Relaxed structures: Sn2S3Te

One point defect at a time was put into Sn2S3Te: S vacancy; Te vacancy; H interstitial. The perfect cell has 24 atoms. Its lattice was held, and the atoms relaxed.

A neutral S vacancy in Sn2S3Te (R-3m), 24-atom cell, relaxed in PBEsol:
23
Lattice="-7.7273 0 0 -3.8636 -6.692 0 -3.8636 -2.2307 11.8459" pbc="T T T"
Sn -7.401 -0.185 0.127
Te -7.654 -4.526 1.068
S -3.84 -4.692 1.409
S -1.661 -1.111 1.431
S -5.709 -1.193 1.606
Sn -9.613 -5.58 2.941
Sn -5.761 -5.641 2.94
Sn -7.653 -2.32 2.987
S -9.568 -3.401 4.314
S -7.739 -6.596 4.403
S -5.914 -3.523 4.461
Te -11.536 -6.722 4.778
Sn -7.841 -4.51 5.905
Te -4.045 -2.127 7.112
S -7.711 -2.359 7.287
S -9.746 -5.306 7.354
S -6.184 -5.731 7.54
Sn -5.806 -3.578 8.721
Sn -9.645 -3.151 8.805
Sn -8.124 -6.569 9.136
S -11.51 -4.289 10.312
S -13.705 -7.787 10.411
Te -7.629 -3.921 10.791

A neutral Te vacancy in Sn2S3Te (R-3m), 24-atom cell, relaxed in PBEsol:
23
Lattice="-7.7273 0 0 -3.8636 -6.692 0 -3.8636 -2.2307 11.8459" pbc="T T T"
Sn -0.199 -0.104 0.02
S -4.259 -4.624 1.4
S -6.144 -1.359 1.4
S -1.91 -1.092 1.683
Sn -9.493 -5.47 2.584
Sn -5.584 -5.655 3.199
Sn -7.699 -1.992 3.199
S -7.597 -6.501 4.382
S -5.908 -3.4 4.391
S -9.438 -3.311 4.382
Te -11.192 -6.451 4.849
Sn -7.736 -4.455 5.942
Te -3.847 -2.21 7.055
S -9.536 -5.494 7.494
S -5.945 -5.521 7.454
S -7.763 -2.372 7.454
Sn -5.83 -3.355 8.852
Sn -7.753 -6.711 8.953
Sn -9.698 -3.342 8.953
S -9.642 -7.923 10.3
S -11.692 -4.372 10.3
S -13.74 -7.922 10.457
Te -7.74 -4.457 10.768

A neutral H interstitial in Sn2S3Te (R-3m), 24-atom cell, relaxed in PBEsol:
25
Lattice="-7.7273 0 0 -3.8636 -6.692 0 -3.8636 -2.2307 11.8459" pbc="T T T"
Sn -3.874 -6.397 0.177
Te -7.738 -4.474 1.119
S -5.956 -0.998 1.436
S -1.793 -0.998 1.436
S -3.874 -4.414 1.609
Sn -7.738 -2.22 2.931
Sn -9.649 -5.562 3.01
Sn -5.827 -5.562 3.01
S -7.738 -6.594 4.428
S -9.548 -3.397 4.431
S -5.927 -3.397 4.431
Te -11.602 -6.703 4.809
Sn -7.738 -4.47 5.891
Te -3.874 -2.322 7.002
S -9.55 -5.577 7.352
S -5.926 -5.577 7.352
S -7.738 -2.378 7.411
Sn -7.738 -6.759 8.816
Sn -9.644 -3.436 8.82
Sn -5.832 -3.436 8.82
H -11.602 -5.757 9.598
S -13.687 -7.985 10.339
S -9.516 -7.985 10.339
S -11.602 -4.567 10.265
Te -7.738 -4.54 10.702
